Relaxed structures: Pt6Ga8Ge

Films of Pt6Ga8Ge were cut with (0001) or (10-11) faces. Each has the bulk's composition, and bare surfaces. Indices refer to the conventional cell of the ordered crystal (R-3). The in-plane lattice was held at the bulk's, and all atoms relaxed.

The (0001) surface of Pt6Ga8Ge (R-3), 10.5 Å film, relaxed in r2SCAN:
30
Lattice="7.3659 0 0 -3.683 6.3791 0 0 0 22.0261" pbc="T T F"
Ga 4.94 0.053 6.608
Ga 1.259 2.074 6.608
Ga 4.85 4.252 6.608
Pt -1.22 2.14 7.425
Pt 2.44 4.253 7.425
Pt -1.22 6.365 7.425
Ge 0 4.253 7.999
Ga 0 0 8.285
Ga 3.683 2.126 8.277
Pt 4.92 0.004 9.327
Pt 1.226 2.117 9.327
Pt 4.903 4.259 9.327
Ga 2.463 0 10.193
Ga -1.231 2.133 10.193
Ga 2.451 4.246 10.193
Ga 4.903 0 11.833
Ga 1.232 2.133 11.833
Ga -2.452 4.246 11.833
Pt -1.22 2.12 12.699
Pt 2.457 4.262 12.699
Pt -1.237 6.376 12.699
Ga 0 0 13.741
Ga 0 4.253 13.749
Ge 3.683 2.126 14.027
Pt 4.903 0.014 14.601
Pt 1.243 2.126 14.601
Pt 4.903 4.239 14.601
Ga -1.167 2.127 15.418
Ga 2.424 4.305 15.418
Ga -1.257 6.326 15.418

The (0001) surface of Pt6Ga8Ge (R-3), 10.5 Å film, relaxed in PBEsol:
30
Lattice="7.358 0 0 -3.679 6.3723 0 0 0 22.0261" pbc="T T F"
Ga 4.924 0.038 6.617
Ga 1.25 2.089 6.617
Ga 4.863 4.246 6.617
Pt -1.22 2.132 7.453
Pt 2.442 4.25 7.453
Pt -1.223 6.362 7.453
Ge 0 4.248 8.143
Ga 0 0 8.304
Ga 3.679 2.124 8.296
Pt 1.219 2.123 9.314
Pt -2.45 4.255 9.314
Pt 1.231 6.367 9.314
Ga 2.457 0.01 10.2
Ga 6.121 2.123 10.2
Ga 2.459 4.24 10.2
Ga 1.22 2.133 11.826
Ga -2.442 4.249 11.826
Ga 1.222 6.362 11.826
Pt 2.448 0.005 12.712
Pt 6.129 2.117 12.712
Pt 2.46 4.249 12.712
Ga 0 0 13.722
Ga 0 4.248 13.73
Ge 3.679 2.124 13.883
Pt 4.902 0.01 14.573
Pt 1.237 2.122 14.573
Pt 4.899 4.24 14.573
Ga -1.184 2.127 15.409
Ga 2.429 4.283 15.409
Ga -1.245 6.334 15.409

The (10-11) surface of Pt6Ga8Ge (R-3), 11.8 Å film, relaxed in r2SCAN:
30
Lattice="6.7751 0.0049 0 -2.7755 6.1805 0 0 0 24.2975" pbc="T T F"
Ga 4.252 0.649 6.562
Pt 4.334 3.1 7.129
Ga -1.682 5.466 7.241
Ga 2.157 4.256 7.341
Pt 1.892 1.603 7.69
Ga -0.138 2.906 8.146
Pt 0.62 5.498 8.873
Ge 3.919 1.845 9.243
Pt 4.772 4.277 9.701
Ga 1.131 0.626 9.905
Ga 2.685 5.46 10.371
Pt -0.799 1.876 10.833
Ga -0.015 4.428 11.137
Pt 3.302 0.825 11.535
Ga 3.924 3.38 11.967
Ga 1.29 2.02 12.33
Pt 1.913 4.575 12.762
Ga 5.229 0.972 13.161
Pt -0.762 3.519 13.464
Ga -0.246 6.121 13.926
Ga 4.083 4.774 14.393
Pt 0.443 1.123 14.597
Ge 1.295 3.555 15.055
Pt 1.818 6.083 15.425
Ga 5.352 2.494 16.151
Pt 3.322 3.797 16.607
Ga 3.057 1.144 16.957
Ga -2.654 6.109 17.056
Pt 0.88 2.3 17.168
Ga 0.962 4.751 17.736

The (10-11) surface of Pt6Ga8Ge (R-3), 11.8 Å film, relaxed in PBEsol:
30
Lattice="6.7496 0.0167 0 -2.7543 6.1621 0 0 0 24.2975" pbc="T T F"
Ga 4.255 0.653 6.618
Pt 4.315 3.1 7.14
Ga -1.696 5.465 7.235
Ga 2.145 4.242 7.394
Pt 1.888 1.614 7.691
Ga -0.149 2.892 8.191
Pt 0.575 5.504 8.872
Ge 3.869 1.881 9.276
Pt 4.737 4.29 9.688
Ga 1.121 0.638 9.91
Ga 2.657 5.478 10.358
Pt -0.796 1.907 10.836
Ga -0.027 4.42 11.136
Pt 3.316 0.805 11.534
Ga 3.899 3.384 11.962
Ga 1.305 2.013 12.336
Pt 1.888 4.592 12.763
Ga 5.231 0.977 13.161
Pt -0.75 3.473 13.461
Ga -0.207 6.081 13.939
Ga 4.083 4.759 14.387
Pt 0.467 1.107 14.61
Ge 1.335 3.516 15.022
Pt 1.874 6.056 15.426
Ga 5.353 2.506 16.107
Pt 3.316 3.783 16.606
Ga 3.059 1.155 16.903
Ga -2.604 6.077 17.062
Pt 0.889 2.297 17.157
Ga 0.949 4.745 17.68
